Relaxed structures: Ga4Te2SeS

A uniaxial stress strained Ga4Te2SeS along [010]. Positive strain is tensile. Indices refer to the conventional cell of the ordered crystal (Pm). The atoms and the rest of the lattice relaxed, so that the only stress is the imposed one.

Ga4Te2SeS (Pm), relaxed in HSE06+D3 (VASP):
{"group": "Pm", "cell": {"a": 6.693, "b": 3.899, "c": 8.581, "beta": 102.34}, "sites": [["Ga", "1a", 0.0261, 0, 0.1473], ["Ga", "1a", 0.9645, 0, 0.8567], ["Ga", "1b", 0.4608, 0.5, 0.8574], ["Ga", "1b", 0.5505, 0.5, 0.1485], ["S", "1a", 0.7367, 0, 0.2603], ["Se", "1a", 0.2612, 0, 0.7311], ["Te", "1b", 0.2471, 0.5, 0.3058], ["Te", "1b", 0.753, 0.5, 0.6928]]}

Ga4Te2SeS (Pm), relaxed in rev-vdW-DF2 (VASP):
{"group": "Pm", "cell": {"a": 6.731, "b": 3.941, "c": 8.397, "beta": 102.33}, "sites": [["Ga", "1a", 0.0252, 0, 0.1502], ["Ga", "1a", 0.9636, 0, 0.8531], ["Ga", "1b", 0.463, 0.5, 0.8544], ["Ga", "1b", 0.5501, 0.5, 0.1525], ["S", "1a", 0.7368, 0, 0.2695], ["Se", "1a", 0.262, 0, 0.7234], ["Te", "1b", 0.2457, 0.5, 0.3152], ["Te", "1b", 0.7537, 0.5, 0.6818]]}

Ga4Te2SeS (Pm), relaxed in r2SCAN+D3(BJ) (VASP):
{"group": "Pm", "cell": {"a": 6.673, "b": 3.903, "c": 8.426, "beta": 102.15}, "sites": [["Ga", "1a", 0.0244, 0, 0.1482], ["Ga", "1a", 0.9649, 0, 0.8551], ["Ga", "1b", 0.4633, 0.5, 0.8563], ["Ga", "1b", 0.5496, 0.5, 0.1503], ["S", "1a", 0.735, 0, 0.2646], ["Se", "1a", 0.2635, 0, 0.7284], ["Te", "1b", 0.2443, 0.5, 0.3098], ["Te", "1b", 0.7551, 0.5, 0.6873]]}

Ga4Te2SeS (Pm), -1% uniaxial strain along [010], relaxed in HSE06+D3 (VASP):
{"group": "Pm", "cell": {"a": 6.708, "b": 3.861, "c": 8.601, "beta": 102.41}, "sites": [["Ga", "1a", 0.0272, 0, 0.1469], ["Ga", "1a", 0.9635, 0, 0.857], ["Ga", "1b", 0.4597, 0.5, 0.8578], ["Ga", "1b", 0.5517, 0.5, 0.1482], ["S", "1a", 0.7393, 0, 0.2608], ["Se", "1a", 0.2585, 0, 0.7307], ["Te", "1b", 0.2497, 0.5, 0.3059], ["Te", "1b", 0.7503, 0.5, 0.6927]]}

Ga4Te2SeS (Pm), -1% uniaxial strain along [010], relaxed in rev-vdW-DF2 (VASP):
{"group": "Pm", "cell": {"a": 6.748, "b": 3.902, "c": 8.429, "beta": 102.51}, "sites": [["Ga", "1a", 0.0267, 0, 0.1498], ["Ga", "1a", 0.9624, 0, 0.8537], ["Ga", "1b", 0.4614, 0.5, 0.8548], ["Ga", "1b", 0.5516, 0.5, 0.1519], ["S", "1a", 0.74, 0, 0.2696], ["Se", "1a", 0.2584, 0, 0.7231], ["Te", "1b", 0.2491, 0.5, 0.3149], ["Te", "1b", 0.7503, 0.5, 0.6822]]}

Ga4Te2SeS (Pm), -1% uniaxial strain along [010], relaxed in r2SCAN+D3(BJ) (VASP):
{"group": "Pm", "cell": {"a": 6.69, "b": 3.865, "c": 8.453, "beta": 102.31}, "sites": [["Ga", "1a", 0.0263, 0, 0.1478], ["Ga", "1a", 0.9636, 0, 0.8555], ["Ga", "1b", 0.4613, 0.5, 0.8567], ["Ga", "1b", 0.5509, 0.5, 0.1499], ["S", "1a", 0.7383, 0, 0.2647], ["Se", "1a", 0.2601, 0, 0.7279], ["Te", "1b", 0.2478, 0.5, 0.3099], ["Te", "1b", 0.7518, 0.5, 0.6877]]}

Ga4Te2SeS (Pm), +1% uniaxial strain along [010], relaxed in HSE06+D3 (VASP):
{"group": "Pm", "cell": {"a": 6.674, "b": 3.939, "c": 8.545, "beta": 102.28}, "sites": [["Ga", "1a", 0.0248, 0, 0.1479], ["Ga", "1a", 0.9658, 0, 0.8562], ["Ga", "1b", 0.4622, 0.5, 0.8568], ["Ga", "1b", 0.549, 0.5, 0.149], ["S", "1a", 0.7339, 0, 0.2603], ["Se", "1a", 0.264, 0, 0.731], ["Te", "1b", 0.2444, 0.5, 0.3063], ["Te", "1b", 0.7559, 0.5, 0.6924]]}

Ga4Te2SeS (Pm), +1% uniaxial strain along [010], relaxed in rev-vdW-DF2 (VASP):
{"group": "Pm", "cell": {"a": 6.709, "b": 3.981, "c": 8.325, "beta": 100.93}, "sites": [["Ga", "1a", 0.019, 0, 0.1506], ["Ga", "1a", 0.9691, 0, 0.8522], ["Ga", "1b", 0.4695, 0.5, 0.8542], ["Ga", "1b", 0.544, 0.5, 0.1532], ["S", "1a", 0.7255, 0, 0.2693], ["Se", "1a", 0.274, 0, 0.7241], ["Te", "1b", 0.233, 0.5, 0.3156], ["Te", "1b", 0.7659, 0.5, 0.6807]]}

Ga4Te2SeS (Pm), +1% uniaxial strain along [010], relaxed in r2SCAN+D3(BJ) (VASP):
{"group": "Pm", "cell": {"a": 6.655, "b": 3.943, "c": 8.399, "beta": 102.08}, "sites": [["Ga", "1a", 0.023, 0, 0.1485], ["Ga", "1a", 0.9659, 0, 0.8546], ["Ga", "1b", 0.4647, 0.5, 0.8561], ["Ga", "1b", 0.5484, 0.5, 0.1508], ["S", "1a", 0.7322, 0, 0.2643], ["Se", "1a", 0.2665, 0, 0.7289], ["Te", "1b", 0.2414, 0.5, 0.3097], ["Te", "1b", 0.7578, 0.5, 0.6871]]}

Ga4Te2SeS (Pm), +2% uniaxial strain along [010], relaxed in HSE06+D3 (VASP):
{"group": "Pm", "cell": {"a": 6.657, "b": 3.978, "c": 8.488, "beta": 100.46}, "sites": [["Ga", "1a", 0.017, 0, 0.1479], ["Ga", "1a", 0.9726, 0, 0.8559], ["Ga", "1b", 0.4702, 0.5, 0.8569], ["Ga", "1b", 0.5415, 0.5, 0.1492], ["S", "1a", 0.7204, 0, 0.2596], ["Se", "1a", 0.2783, 0, 0.7324], ["Te", "1b", 0.2291, 0.5, 0.3058], ["Te", "1b", 0.771, 0.5, 0.6922]]}

Ga4Te2SeS (Pm), +2% uniaxial strain along [010], relaxed in rev-vdW-DF2 (VASP):
{"group": "Pm", "cell": {"a": 6.692, "b": 4.02, "c": 8.28, "beta": 100.37}, "sites": [["Ga", "1a", 0.0162, 0, 0.151], ["Ga", "1a", 0.9714, 0, 0.8515], ["Ga", "1b", 0.4722, 0.5, 0.8539], ["Ga", "1b", 0.5415, 0.5, 0.154], ["S", "1a", 0.7202, 0, 0.2692], ["Se", "1a", 0.2797, 0, 0.7244], ["Te", "1b", 0.227, 0.5, 0.3158], ["Te", "1b", 0.7717, 0.5, 0.6802]]}

Ga4Te2SeS (Pm), +2% uniaxial strain along [010], relaxed in r2SCAN+D3(BJ) (VASP):
{"group": "Pm", "cell": {"a": 6.635, "b": 3.982, "c": 8.335, "beta": 100.74}, "sites": [["Ga", "1a", 0.0173, 0, 0.1491], ["Ga", "1a", 0.9713, 0, 0.8541], ["Ga", "1b", 0.4705, 0.5, 0.8557], ["Ga", "1b", 0.5424, 0.5, 0.1512], ["S", "1a", 0.7215, 0, 0.2639], ["Se", "1a", 0.2776, 0, 0.7294], ["Te", "1b", 0.2298, 0.5, 0.3102], ["Te", "1b", 0.7696, 0.5, 0.6864]]}

Ga4Te2SeS (Pm), +2% uniaxial strain along [010], other dimensions held, relaxed in HSE06+D3 (VASP):
{"group": "Pm", "cell": {"a": 6.69, "b": 3.978, "c": 8.581, "beta": 101.99}, "sites": [["Ga", "1a", 0.0227, 0, 0.1472], ["Ga", "1a", 0.9677, 0, 0.8567], ["Ga", "1b", 0.464, 0.5, 0.8575], ["Ga", "1b", 0.5471, 0.5, 0.1485], ["S", "1a", 0.7305, 0, 0.2577], ["Se", "1a", 0.2679, 0, 0.7336], ["Te", "1b", 0.2405, 0.5, 0.3038], ["Te", "1b", 0.7595, 0.5, 0.695]]}

Ga4Te2SeS (Pm), +2% uniaxial strain along [010], other dimensions held, relaxed in rev-vdW-DF2 (VASP):
{"group": "Pm", "cell": {"a": 6.731, "b": 4.02, "c": 8.399, "beta": 102.33}, "sites": [["Ga", "1a", 0.0228, 0, 0.1504], ["Ga", "1a", 0.9659, 0, 0.8529], ["Ga", "1b", 0.4651, 0.5, 0.8543], ["Ga", "1b", 0.5479, 0.5, 0.1528], ["S", "1a", 0.7323, 0, 0.2671], ["Se", "1a", 0.2667, 0, 0.7255], ["Te", "1b", 0.241, 0.5, 0.3134], ["Te", "1b", 0.7582, 0.5, 0.6837]]}

Ga4Te2SeS (Pm), +2% uniaxial strain along [010], other dimensions held, relaxed in r2SCAN+D3(BJ) (VASP):
{"group": "Pm", "cell": {"a": 6.671, "b": 3.982, "c": 8.417, "beta": 101.9}, "sites": [["Ga", "1a", 0.0214, 0, 0.1484], ["Ga", "1a", 0.9676, 0, 0.8549], ["Ga", "1b", 0.4661, 0.5, 0.8562], ["Ga", "1b", 0.5467, 0.5, 0.1505], ["S", "1a", 0.7292, 0, 0.2623], ["Se", "1a", 0.2696, 0, 0.7307], ["Te", "1b", 0.2383, 0.5, 0.3081], ["Te", "1b", 0.7611, 0.5, 0.689]]}
